Relaxed structures: Ta2NbIr

In Ta2NbIr, every Nb atom was replaced by Ti or Mo. Each began in the structure of Ta2NbIr, and the atoms and the lattice relaxed within its symmetry.

Ta2NbIr (Fm-3m), relaxed in rVV10 (our DFT code):
{"group": "Fm-3m", "cell": {"a": 6.512}, "sites": [["Ir", "4b", 0, 0, 0.5], ["Nb", "4a", 0, 0, 0], ["Ta", "8c", 0.25, 0.25, 0.25]]}

Ta2NbIr (Fm-3m), relaxed in mBEEF (VASP):
{"group": "Fm-3m", "cell": {"a": 6.369}, "sites": [["Ir", "4b", 0, 0, 0.5], ["Nb", "4a", 0, 0, 0], ["Ta", "8c", 0.25, 0.25, 0.25]]}

Ta2NbIr (Fm-3m), relaxed in r2SCAN+SOC (our DFT code):
{"group": "Fm-3m", "cell": {"a": 6.436}, "sites": [["Ir", "4b", 0, 0, 0.5], ["Nb", "4a", 0, 0, 0], ["Ta", "8c", 0.25, 0.25, 0.25]]}

Ta2NbIr (Fm-3m), relaxed in HSE12s (our DFT code):
{"group": "Fm-3m", "cell": {"a": 6.416}, "sites": [["Ir", "4b", 0, 0, 0.5], ["Nb", "4a", 0, 0, 0], ["Ta", "8c", 0.25, 0.25, 0.25]]}

Ta2NbIr (Fm-3m), relaxed in HSE06 (our DFT code):
{"group": "Fm-3m", "cell": {"a": 6.422}, "sites": [["Ir", "4b", 0, 0, 0.5], ["Nb", "4a", 0, 0, 0], ["Ta", "8c", 0.25, 0.25, 0.25]]}

Ta2NbIr (Fm-3m), relaxed in LDA (SIESTA):
{"group": "Fm-3m", "cell": {"a": 6.349}, "sites": [["Ir", "4b", 0, 0, 0.5], ["Nb", "4a", 0, 0, 0], ["Ta", "8c", 0.25, 0.25, 0.25]]}

Ta2TiIr (Fm-3m), relaxed in PBEsol (VASP):
{"group": "Fm-3m", "cell": {"a": 6.336}, "sites": [["Ir", "4b", 0, 0, 0.5], ["Ta", "8c", 0.25, 0.25, 0.25], ["Ti", "4a", 0, 0, 0]]}

Ta2TiIr (Fm-3m), relaxed in rVV10 (our DFT code):
{"group": "Fm-3m", "cell": {"a": 6.443}, "sites": [["Ir", "4b", 0, 0, 0.5], ["Ta", "8c", 0.25, 0.25, 0.25], ["Ti", "4a", 0, 0, 0]]}

Ta2TiIr (Fm-3m), relaxed in mBEEF (VASP):
{"group": "Fm-3m", "cell": {"a": 6.309}, "sites": [["Ir", "4b", 0, 0, 0.5], ["Ta", "8c", 0.25, 0.25, 0.25], ["Ti", "4a", 0, 0, 0]]}

Ta2TiIr (Fm-3m), relaxed in r2SCAN+SOC (our DFT code):
{"group": "Fm-3m", "cell": {"a": 6.373}, "sites": [["Ir", "4b", 0, 0, 0.5], ["Ta", "8c", 0.25, 0.25, 0.25], ["Ti", "4a", 0, 0, 0]]}

Ta2TiIr (Fm-3m), relaxed in HSE12s (our DFT code):
{"group": "Fm-3m", "cell": {"a": 6.355}, "sites": [["Ir", "4b", 0, 0, 0.5], ["Ta", "8c", 0.25, 0.25, 0.25], ["Ti", "4a", 0, 0, 0]]}

Ta2TiIr (Fm-3m), relaxed in HSE06 (our DFT code):
{"group": "Fm-3m", "cell": {"a": 6.36}, "sites": [["Ir", "4b", 0, 0, 0.5], ["Ta", "8c", 0.25, 0.25, 0.25], ["Ti", "4a", 0, 0, 0]]}

Ta2TiIr (Fm-3m), relaxed in LDA (SIESTA):
{"group": "Fm-3m", "cell": {"a": 6.281}, "sites": [["Ir", "4b", 0, 0, 0.5], ["Ta", "8c", 0.25, 0.25, 0.25], ["Ti", "4a", 0, 0, 0]]}

Ta2MoIr (Fm-3m), relaxed in r2SCAN (our DFT code):
{"group": "Fm-3m", "cell": {"a": 6.384}, "sites": [["Ir", "4b", 0, 0, 0.5], ["Mo", "4a", 0, 0, 0], ["Ta", "8c", 0.25, 0.25, 0.25]]}

Ta2MoIr (Fm-3m), relaxed in PBEsol (VASP):
{"group": "Fm-3m", "cell": {"a": 6.352}, "sites": [["Ir", "4b", 0, 0, 0.5], ["Mo", "4a", 0, 0, 0], ["Ta", "8c", 0.25, 0.25, 0.25]]}

Ta2MoIr (Fm-3m), relaxed in rVV10 (our DFT code):
{"group": "Fm-3m", "cell": {"a": 6.458}, "sites": [["Ir", "4b", 0, 0, 0.5], ["Mo", "4a", 0, 0, 0], ["Ta", "8c", 0.25, 0.25, 0.25]]}

Ta2MoIr (Fm-3m), relaxed in mBEEF (VASP):
{"group": "Fm-3m", "cell": {"a": 6.321}, "sites": [["Ir", "4b", 0, 0, 0.5], ["Mo", "4a", 0, 0, 0], ["Ta", "8c", 0.25, 0.25, 0.25]]}

Ta2MoIr (Fm-3m), relaxed in r2SCAN+SOC (our DFT code):
{"group": "Fm-3m", "cell": {"a": 6.382}, "sites": [["Ir", "4b", 0, 0, 0.5], ["Mo", "4a", 0, 0, 0], ["Ta", "8c", 0.25, 0.25, 0.25]]}

Ta2MoIr (Fm-3m), relaxed in HSE06 (our DFT code):
{"group": "Fm-3m", "cell": {"a": 6.367}, "sites": [["Ir", "4b", 0, 0, 0.5], ["Mo", "4a", 0, 0, 0], ["Ta", "8c", 0.25, 0.25, 0.25]]}

Ta2MoIr (Fm-3m), held on the lattice of Ta2NbIr, relaxed in r2SCAN (our DFT code):
{"group": "Fm-3m", "cell": {"a": 6.437}, "sites": [["Ir", "4b", 0, 0, 0.5], ["Mo", "4a", 0, 0, 0], ["Ta", "8c", 0.25, 0.25, 0.25]]}

Ta2MoIr (Fm-3m), held on the lattice of Ta2NbIr, relaxed in PBEsol (VASP):
{"group": "Fm-3m", "cell": {"a": 6.4}, "sites": [["Ir", "4b", 0, 0, 0.5], ["Mo", "4a", 0, 0, 0], ["Ta", "8c", 0.25, 0.25, 0.25]]}

Ta2MoIr (Fm-3m), held on the lattice of Ta2NbIr, relaxed in rVV10 (our DFT code):
{"group": "Fm-3m", "cell": {"a": 6.512}, "sites": [["Ir", "4b", 0, 0, 0.5], ["Mo", "4a", 0, 0, 0], ["Ta", "8c", 0.25, 0.25, 0.25]]}

Ta2MoIr (Fm-3m), held on the lattice of Ta2NbIr, relaxed in mBEEF (VASP):
{"group": "Fm-3m", "cell": {"a": 6.369}, "sites": [["Ir", "4b", 0, 0, 0.5], ["Mo", "4a", 0, 0, 0], ["Ta", "8c", 0.25, 0.25, 0.25]]}

Ta2MoIr (Fm-3m), held on the lattice of Ta2NbIr, relaxed in r2SCAN+SOC (our DFT code):
{"group": "Fm-3m", "cell": {"a": 6.436}, "sites": [["Ir", "4b", 0, 0, 0.5], ["Mo", "4a", 0, 0, 0], ["Ta", "8c", 0.25, 0.25, 0.25]]}

Ta2MoIr (Fm-3m), held on the lattice of Ta2NbIr, relaxed in HSE06 (our DFT code):
{"group": "Fm-3m", "cell": {"a": 6.422}, "sites": [["Ir", "4b", 0, 0, 0.5], ["Mo", "4a", 0, 0, 0], ["Ta", "8c", 0.25, 0.25, 0.25]]}
